Relaxed structures: GaAl3N2P2

In GaAl3N2P2, one N atom in 8 (next to 3 Al and 1 Ga) was replaced by C or S. All runs used one cell of 32 atoms, in which the atoms and the lattice relaxed.

GaAl3N2P2 (Cm), relaxed in SOGGA11 (VASP):
{"group": "Cm", "cell": {"a": 13.051, "b": 3.45, "c": 5.98, "beta": 117.21}, "sites": [["Al", "2a", 0.2693, 0, 0.9379], ["Al", "2a", 0.2706, 0.5, 0.437], ["Al", "2a", 0.4733, 0, 0.8062], ["Ga", "2a", 0.4779, 0.5, 0.3108], ["N", "2a", 0.3073, 0.5, 0.1408], ["N", "2a", 0.3105, 0, 0.6448], ["P", "2a", 0.0644, 0, 0.7346], ["P", "2a", 0.0667, 0.5, 0.2279]]}

C substituting for N (next to 3 Al and 1 Ga) in GaAl3N2P2 (Cm), 1 in 8, relaxed in r2SCAN (VASP):
32
Lattice="0 6.8721 0 2.8272 3.4361 -5.2379 -10.32 3.4361 -5.5762" pbc="T T T"
P -7.271 8.59 -9.596
P -7.29 12.026 -9.592
Al -5.177 12.026 -8.456
Al -5.173 8.59 -8.44
N -5.223 6.866 -7.327
N -5.223 10.315 -7.327
P -8.729 6.862 -6.952
P -8.729 10.319 -6.952
P -2.112 5.154 -6.765
P -2.144 8.59 -6.772
Al -3.566 6.861 -6.436
Al -3.566 10.319 -6.436
Al -6.607 6.882 -5.809
Al -6.607 10.298 -5.809
Al -0.042 5.154 -5.644
Al -0.032 8.59 -5.646
N -6.652 5.154 -4.729
C -6.673 8.59 -4.735
N -0.086 3.437 -4.562
N -0.086 6.871 -4.562
P -3.498 3.429 -4.169
P -3.498 6.879 -4.169
Ga -4.914 5.154 -3.791
Ga -4.952 8.59 -3.8
Ga 1.656 3.435 -3.612
Ga 1.656 6.873 -3.612
Al -1.429 3.442 -3.037
Al -1.429 6.866 -3.037
N -1.486 1.718 -1.922
N -1.471 5.154 -1.916
Al 0.179 1.718 -1.037
Al 0.199 5.154 -1.024

C substituting for N (next to 3 Al and 1 Ga) in GaAl3N2P2 (Cm), 1 in 8, relaxed in PBEsol (VASP):
32
Lattice="0 6.8631 0 2.8219 3.4316 -5.2285 -10.3304 3.4316 -5.5822" pbc="T T T"
P -7.283 8.579 -9.592
P -7.302 12.01 -9.585
Al -5.181 8.579 -8.435
Al -5.188 12.01 -8.448
N -5.243 6.856 -7.33
N -5.243 10.301 -7.33
P -8.732 6.852 -6.95
P -8.732 10.306 -6.95
P -2.115 5.147 -6.755
P -2.146 8.579 -6.769
Al -3.58 6.852 -6.438
Al -3.58 10.306 -6.438
Al -6.608 6.871 -5.807
Al -6.608 10.287 -5.807
Al -0.041 5.147 -5.633
Al -0.032 8.579 -5.636
N -6.659 5.147 -4.733
C -6.68 8.579 -4.735
N -0.092 3.433 -4.556
N -0.092 6.862 -4.556
P -3.502 3.421 -4.167
P -3.502 6.874 -4.167
Ga -4.922 5.147 -3.802
Ga -4.963 8.579 -3.799
Ga 1.644 3.43 -3.608
Ga 1.644 6.864 -3.608
Al -1.43 3.438 -3.032
Al -1.43 6.857 -3.032
N -1.5 1.716 -1.927
N -1.482 5.147 -1.92
Al 0.17 1.716 -1.04
Al 0.192 5.147 -1.026

C substituting for N (next to 3 Al and 1 Ga) in GaAl3N2P2 (Cm), 1 in 8, relaxed in SOGGA11 (VASP):
32
Lattice="0 6.8481 0 2.8171 3.4241 -5.2237 -10.3645 3.4241 -5.6051" pbc="T T T"
P -7.302 8.56 -9.614
P -7.317 11.984 -9.606
Al -5.213 11.984 -8.452
Al -5.207 8.56 -8.442
N -5.269 6.841 -7.337
N -5.269 10.279 -7.337
P -8.768 6.836 -6.97
P -8.768 10.284 -6.97
P -2.168 8.56 -6.77
P -2.136 5.136 -6.744
Al -3.61 6.839 -6.448
Al -3.61 10.281 -6.448
Al -6.641 6.856 -5.824
Al -6.641 10.265 -5.824
Al -0.053 5.136 -5.633
Al -0.044 8.56 -5.638
N -6.697 5.136 -4.754
C -6.702 8.56 -4.747
N -0.111 3.424 -4.563
N -0.111 6.848 -4.563
P -3.496 3.42 -4.179
P -3.496 6.852 -4.179
Ga -4.96 5.136 -3.821
Ga -4.972 8.56 -3.804
Ga 1.628 3.422 -3.62
Ga 1.628 6.85 -3.62
Al -1.434 3.431 -3.03
Al -1.434 6.841 -3.03
N -1.504 1.712 -1.926
N -1.483 5.136 -1.916
Al 0.163 1.712 -1.043
Al 0.19 5.136 -1.027

S substituting for N (next to 3 Al and 1 Ga) in GaAl3N2P2 (Cm), 1 in 8, relaxed in r2SCAN (VASP):
32
Lattice="0 7.0508 0 2.8957 3.5254 -5.3612 -10.2475 3.5254 -5.5334" pbc="T T T"
P -7.169 8.814 -9.671
P -7.211 12.339 -9.672
Al -5.073 8.814 -8.525
Al -5.335 12.339 -8.264
N -5.137 7.05 -7.384
N -5.137 10.577 -7.384
P -8.687 7.034 -6.981
P -8.687 10.593 -6.981
P -2.069 8.814 -6.867
P -2.08 5.288 -6.78
Al -3.456 7.072 -6.5
Al -3.456 10.555 -6.5
Al -6.552 6.754 -6.027
Al -6.552 10.873 -6.027
Al 0.04 5.288 -5.719
Al 0.055 8.814 -5.733
N -6.602 5.288 -4.71
S -6.594 8.814 -4.714
N -0.025 3.529 -4.637
N -0.025 7.047 -4.637
P -3.432 3.583 -4.23
P -3.432 6.993 -4.23
Ga -4.843 5.288 -3.754
Ga 1.716 3.535 -3.698
Ga 1.716 7.041 -3.698
Ga -4.527 8.814 -3.589
Al -1.365 3.542 -3.067
Al -1.365 7.034 -3.067
N -1.478 1.763 -1.943
N -1.437 5.288 -1.931
Al 0.18 1.763 -1.046
Al 0.227 5.288 -1.037

S substituting for N (next to 3 Al and 1 Ga) in GaAl3N2P2 (Cm), 1 in 8, relaxed in PBEsol (VASP):
32
Lattice="0 7.0493 0 2.8944 3.5247 -5.359 -10.2389 3.5247 -5.5289" pbc="T T T"
P -7.163 8.812 -9.665
P -7.203 12.336 -9.663
Al -5.066 8.812 -8.518
Al -5.316 12.336 -8.268
N -5.146 7.048 -7.388
N -5.146 10.576 -7.388
P -8.674 7.031 -6.972
P -8.674 10.592 -6.972
P -2.062 8.812 -6.864
P -2.077 5.287 -6.764
Al -3.461 7.072 -6.503
Al -3.461 10.552 -6.503
Al -6.539 6.764 -6.012
Al -6.539 10.859 -6.012
Al 0.052 5.287 -5.71
Al 0.068 8.812 -5.724
N -6.599 5.287 -4.711
S -6.582 8.812 -4.707
N -0.024 3.526 -4.634
N -0.024 7.047 -4.634
P -3.427 3.589 -4.231
P -3.427 6.985 -4.231
Ga -4.848 5.287 -3.755
Ga 1.712 3.535 -3.696
Ga 1.712 7.039 -3.696
Ga -4.51 8.812 -3.577
Al -1.359 3.542 -3.063
Al -1.359 7.032 -3.063
N -1.49 1.762 -1.952
N -1.445 5.287 -1.934
Al 0.171 1.762 -1.05
Al 0.223 5.287 -1.039

S substituting for N (next to 3 Al and 1 Ga) in GaAl3N2P2 (Cm), 1 in 8, relaxed in SOGGA11 (VASP):
32
Lattice="0 7.0427 0 2.8899 3.5214 -5.3521 -10.2523 3.5214 -5.5376" pbc="T T T"
P -7.172 8.803 -9.669
P -7.188 12.325 -9.665
Al -5.081 8.803 -8.521
Al -5.298 12.325 -8.264
N -5.155 7.042 -7.39
N -5.155 10.564 -7.39
P -8.685 7.026 -6.969
P -8.685 10.581 -6.969
P -2.071 8.803 -6.863
P -2.096 5.282 -6.732
Al -3.477 7.071 -6.501
Al -3.477 10.535 -6.501
Al -6.541 6.765 -6.015
Al -6.541 10.842 -6.015
Al 0.051 5.282 -5.701
Al 0.064 8.803 -5.721
N -6.631 5.282 -4.735
S -6.597 8.803 -4.722
N -0.042 3.519 -4.639
N -0.042 7.045 -4.639
P -3.423 3.59 -4.231
P -3.423 6.974 -4.231
Ga -4.885 5.282 -3.78
Ga 1.693 3.524 -3.703
Ga 1.693 7.04 -3.703
Ga -4.527 8.803 -3.569
Al -1.358 3.539 -3.056
Al -1.358 7.026 -3.056
N -1.491 1.761 -1.949
N -1.445 5.282 -1.929
Al 0.167 1.761 -1.053
Al 0.219 5.282 -1.04
